TiCoSi (P63mc)

The starting structure is a calculated one from the Open Quantum Materials Database.

Structure relaxed by r2SCAN in our DFT code. Relaxed separately: the hybrid HSE06 (our DFT code).

Computing times, on virtual CPUs of a shared AMD EPYC server
Method | k-points | One run
r2SCAN (our DFT code) | 11×11×6 | 44 s on 1 CPU
LAK (VASP) | 11×11×6 | not given
r2SCAN-L (VASP) | 11×11×6 | not given
HSE06 (our DFT code) | 9×9×5 | 53 s on 4 CPUs
HSEsol (our DFT code) | 9×9×5 | 39 s on 4 CPUs
One run is the wall time to compute the 6-atom cell from scratch, at fixed geometry with those k-points, plus any analysis of its bands, orbitals and charges, which differs between methods.

The properties listed below are for a state with no moment on Co. The plasma energy is the unscreened one, from the bands' slopes on the Fermi surface, which was sampled on a fine grid of its own, and not on the k-mesh. It is not the plasmon's energy, which is shifted by transitions between bands. Among metals that have been measured, Drude fits to optical data mostly come within 10% of such values for simple and noble metals. They are up to about 40% lower for transition metals and their compounds, and lower still for strongly correlated ones. The mean over directions is a root mean square. The resistivity is only the part that phonons cause in a perfect, ordered crystal, by the Boltzmann equation with harmonic phonons and no thermal expansion. In tests, half of 74 compounds measured 1.1 to 2 times r2SCAN's value, or 1.2 to 2.1 times PBEsol's, in part from their defects. A quarter measured more, carbides often several times as much, and a few about a third less than was computed. With a mean free path under about 3 nm a real metal's resistivity begins to saturate. That is left out, and may be why PBEsol puts titanium's and vanadium's about 25% high. Vanadium's is 60% high in r2SCAN, which makes its coupling too strong. The mean over directions is the inverse of the mean conductivity, and is near a polycrystal's value. HSE06 tends to make a metal's bands too wide and its moments too large, so a GGA is often nearer to measurement.

data_TiCoSi
_symmetry_space_group_name_H-M 'P63mc'
_symmetry_Int_Tables_number 186
_cell_length_a 3.907
_cell_length_b 3.907
_cell_length_c 5.931
_cell_angle_alpha 90
_cell_angle_beta 90
_cell_angle_gamma 120
loop_
_atom_site_label
_atom_site_fract_x
_atom_site_fract_y
_atom_site_fract_z
Si1 0.6667 0.3333 0.2647
Ti1 0 0 0.0008
Co1 0.3333 0.6667 0.1722

Property | r2SCAN | HSE06
Formation energy (eV/atom) | −0.679 | −0.562
Volume per atom (Å³) | 13.07 | 12.88
Resistivity from phonons at 300 K (mean over directions), in μΩ cm | 75.6 | n/a
Drude plasma energy (mean over directions), in eV | 3.30 | n/a

It has no band gap in r2SCAN, and the states at the Fermi level are mainly Co d and Ti d. It has none in HSE06 or HSEsol either.

A sample of this composition has been made, with a cell that fits Pnma (Landrum et al., 1998).

At 0 K, r2SCAN finds no imaginary vibration in a supercell of 192 atoms.